Relaxed structures: MgTi2Ir2

Films of MgTi2Ir2 were cut with (100) or (101) faces. Each has the bulk's composition, and bare surfaces. Indices refer to the conventional cell of the ordered crystal (P4/mbm). The in-plane lattice was held at the bulk's, and all atoms relaxed.

MgTi2Ir2 (P4/mbm), relaxed in PBEsol:
{"group": "P4/mbm", "cell": {"a": 7.424, "c": 2.918}, "sites": [["Ir", "4g", 0.1408, 0.3592, 0], ["Mg", "2a", 0, 0, 0], ["Ti", "4h", 0.1544, 0.6544, 0.5]]}

The (100) surface of MgTi2Ir2 (P4/mbm), 11.1 Å film, relaxed in r2SCAN:
15
Lattice="7.4568 0 0 0 2.9394 0 0 0 22.7169" pbc="T T F"
Ti 4.633 1.47 6.525
Ir 2.643 0 6.724
Mg 7.441 0 7.558
Ir 4.812 0 8.623
Ti 2.588 1.47 8.845
Ti 6.318 1.47 10.195
Ir 1.05 0 10.325
Mg 3.728 0 11.358
Ir 6.406 0 12.392
Ti 1.139 1.47 12.521
Ti 4.869 1.47 13.872
Ir 2.645 0 14.094
Mg 0.016 0 15.158
Ir 4.814 0 15.993
Ti 2.823 1.47 16.192

The (100) surface of MgTi2Ir2 (P4/mbm), 11.1 Å film, relaxed in PBEsol:
15
Lattice="7.4238 0 0 0 2.9182 0 0 0 22.7169" pbc="T T F"
Ti 4.595 1.459 6.541
Ir 2.614 0 6.748
Mg 7.393 0 7.583
Ir 4.78 0 8.628
Ti 2.575 1.459 8.874
Ti 6.264 1.459 10.213
Ir 1.024 0 10.321
Mg 3.712 0 11.358
Ir 6.4 0 12.396
Ti 1.16 1.459 12.503
Ti 4.848 1.459 13.842
Ir 2.643 0 14.089
Mg 0.031 0 15.134
Ir 4.81 0 15.969
Ti 2.829 1.459 16.176

The (101) surface of MgTi2Ir2 (P4/mbm), 10.9 Å film, relaxed in r2SCAN:
40
Lattice="7.4568 0 0 0 8.0153 0 0 0 23.3451" pbc="T T F"
Mg 3.631 3.706 6.641
Ti 4.826 6.439 6.653
Ir 1.135 2.554 6.812
Ir 6.183 4.506 7.346
Ti 2.642 0.615 7.43
Ti 6.281 1.972 7.853
Ir 2.705 6.104 7.873
Mg 0.053 7.001 7.905
Ti 1.13 4.11 8.612
Ir 4.837 8.014 8.579
Ir 1.049 1.421 9.268
Ti 4.892 5.333 9.251
Mg 3.735 2.479 9.557
Ir 6.444 3.36 10.028
Ti 2.596 7.481 10.07
Ti 6.316 0.787 10.556
Ir 2.687 4.887 10.596
Mg 0.014 5.905 10.91
Ti 1.166 2.951 11.388
Ir 4.789 6.857 11.39
Ir 1.06 0.339 11.955
Ti 4.894 4.245 11.957
Mg 3.742 1.29 12.435
Ir 6.415 2.308 12.75
Ti 2.587 6.408 12.789
Ir 2.716 3.835 13.317
Ti 6.325 7.729 13.275
Mg 0.007 4.716 13.788
Ti 1.164 1.862 14.094
Ir 4.777 5.774 14.077
Ti 4.859 3.085 14.733
Ir 1.108 7.196 14.766
Mg 3.781 0.194 15.44
Ir 6.434 1.091 15.472
Ti 2.552 5.224 15.492
Ti 6.371 6.58 15.915
Ir 2.455 2.69 15.999
Ir 4.863 4.641 16.533
Ti 1.097 0.756 16.692
Mg 7.36 3.489 16.704

The (101) surface of MgTi2Ir2 (P4/mbm), 10.9 Å film, relaxed in PBEsol:
40
Lattice="7.4238 0 0 0 7.9768 0 0 0 23.3451" pbc="T T F"
Mg 3.609 3.662 6.683
Ti 4.81 6.391 6.692
Ir 1.089 2.523 6.842
Ir 6.185 4.46 7.373
Ti 2.636 0.608 7.461
Ti 6.237 1.944 7.874
Ir 2.7 6.062 7.908
Mg 0.058 6.971 7.917
Ti 1.129 4.083 8.631
Ir 4.812 7.949 8.615
Ir 1.037 1.412 9.29
Ti 4.877 5.294 9.268
Mg 3.717 2.455 9.58
Ir 6.42 3.338 10.039
Ti 2.586 7.45 10.082
Ti 6.281 0.78 10.566
Ir 2.68 4.865 10.605
Mg 0.017 5.881 10.902
Ti 1.169 2.943 11.387
Ir 4.765 6.815 11.392
Ir 1.053 0.346 11.953
Ti 4.881 4.218 11.958
Mg 3.728 1.28 12.443
Ir 6.392 2.295 12.74
Ti 2.569 6.381 12.779
Ir 2.708 3.823 13.306
Ti 6.298 7.687 13.263
Mg 0.005 4.706 13.765
Ti 1.165 1.867 14.077
Ir 4.749 5.749 14.055
Ti 4.841 3.078 14.714
Ir 1.1 7.188 14.73
Mg 3.77 0.19 15.428
Ir 6.412 1.099 15.437
Ti 2.525 5.217 15.471
Ti 6.348 6.553 15.884
Ir 2.473 2.701 15.972
Ir 4.801 4.638 16.503
Ti 1.098 0.77 16.653
Mg 7.321 3.499 16.662
